Computed properties of Rb2SnHg2Te4 (C2/m)

Rb2SnHg2Te4 was derived from Rb2SnZn2Te4 (C2/m) by replacing Zn by Hg.

We optimised the atoms and lattice with plane-wave r2SCAN in our DFT code, keeping the symmetry. For comparison we relaxed it with the hybrid HSE06 (our DFT code), PBEsol (our DFT code) and the machine-learned potential PET-OMAD-S.

Computing times, on virtual CPUs of a shared AMD EPYC server
Method | k-points | One run
r2SCAN (our DFT code) | 5×3×5 | 81 s on 1 CPU
PBEsol (our DFT code) | 5×3×5 | 52 s on 1 CPU
r2SCAN+SOC (our DFT code) | 5×3×5 | 2.8 min on 4 CPUs
MS0 (VASP) | 5×3×5 | not given
HSE06 (our DFT code) | 4×2×4 | 74 s on 2 CPUs
HSEsol (our DFT code) | 4×2×4 | 86 s on 2 CPUs
PET-OMAD-S | n/a | under 1 s on 1 CPU
One run is the wall time to compute the 9-atom cell from scratch, at fixed geometry with those k-points, plus any analysis of its bands, orbitals and charges, which differs between methods. Semilocal runs correct the energies, forces and stresses of HSE06 (our DFT code) and HSEsol (our DFT code) for a coarse k-mesh, and a single run's time leaves them out.

Spin-orbit coupling is left out of the properties listed below, though the crystal holds Hg and Te. The HSE06 k-mesh is coarse, which can put its gap about 0.05 eV off.

The crystal is monoclinic, C2/m (No. 12), with a = 17.251 Å, b = 4.692 Å, c = 8.672 Å, β = 109.4°. Its sites are Hg 4i (0.3346, 0, 0.021); Rb 4i (0.1292, 0, 0.569); Sn 2a (0, 0, 0); Te 4i (0.2005, 0, 0.186), 4i (0.4908, 0, 0.251). Sn has 6 Te at 3.24 to 3.29 Å.

Property | r2SCAN | HSE06 | PBEsol | PET-OMAD-S
Band gap (eV) | 0.40 | 0.80 | 0.21 | n/a
Formation energy (eV/atom) | −0.605 | −0.596 | −0.506 | −0.504
Volume per atom (Å³) | 36.77 | 36.95 | 35.03 | 34.98
Bulk modulus (GPa) | n/a | n/a | 21 | 19
Harmonic-mean electron mass (m_e) | 0.299 | 0.304 | n/a | n/a
Harmonic-mean hole mass (m_e) | n/a | 0.69 | n/a | n/a
Shear modulus (GPa) | n/a | n/a | 11 | 10
Debye temperature from elasticity (K) | n/a | n/a | 134 | 130
Highest TO phonon at Γ (cm⁻¹) | 141 | n/a | 140 | 141

In r2SCAN the gap is indirect; the valence edge is mainly Te p; the conduction edge is mainly Hg s and Te p.

At 0 K, r2SCAN finds no imaginary vibration at the zone centre.